Relaxed structures: PtNiSi2

Films of PtNiSi2 with (100) faces were cut to different thicknesses. Each has the bulk's composition, and bare surfaces. Indices refer to the conventional cell of the ordered crystal (Pmn21). The in-plane lattice was held at the bulk's, and all atoms relaxed.

The (100) surface of PtNiSi2 (Pmn21), 3.5 Å film, relaxed in PBE (Quantum ESPRESSO):
8
Lattice="5.3987 0 0 0 5.8327 0 0 0 14.7579" pbc="T T F"
Si 2.269 5.527 6.478
Si 5.072 3.245 6.564
Pt 4.094 1.142 6.702
Ni 1.429 1.751 6.926
Ni 3.969 4.667 7.832
Pt 1.304 4.058 8.056
Si 0.327 0.329 8.194
Si 3.13 2.611 8.28

The (100) surface of PtNiSi2 (Pmn21), 5.3 Å film, relaxed in PBE (Quantum ESPRESSO):
12
Lattice="5.3987 0 0 0 5.8327 0 0 0 16.5159" pbc="T T F"
Pt 4.132 1.095 6.575
Si 5.009 3.324 6.631
Si 2.243 5.528 6.558
Ni 1.38 1.777 6.802
Si 0.319 0.43 8.258
Si 3.1 2.425 8.258
Pt 1.357 4.034 8.258
Ni 4.02 4.658 8.258
Ni 1.38 1.777 9.714
Pt 4.132 1.095 9.941
Si 5.009 3.324 9.884
Si 2.243 5.528 9.957

The (100) surface of PtNiSi2 (Pmn21), 7.0 Å film, relaxed in PBE (Quantum ESPRESSO):
16
Lattice="5.3987 0 0 0 5.8327 0 0 0 18.2738" pbc="T T F"
Si 2.224 5.519 6.49
Pt 4.118 1.09 6.597
Si 4.95 3.345 6.575
Ni 1.362 1.771 6.772
Si 3.082 2.428 8.249
Pt 1.335 4.037 8.186
Si 0.338 0.473 8.293
Ni 4.029 4.668 8.293
Ni 1.37 1.752 9.98
Si 5.06 3.39 9.981
Si 2.317 5.344 10.025
Pt 4.064 1.12 10.088
Ni 4.037 4.687 11.502
Si 0.449 0.428 11.699
Pt 1.281 4.006 11.676
Si 3.175 2.603 11.783
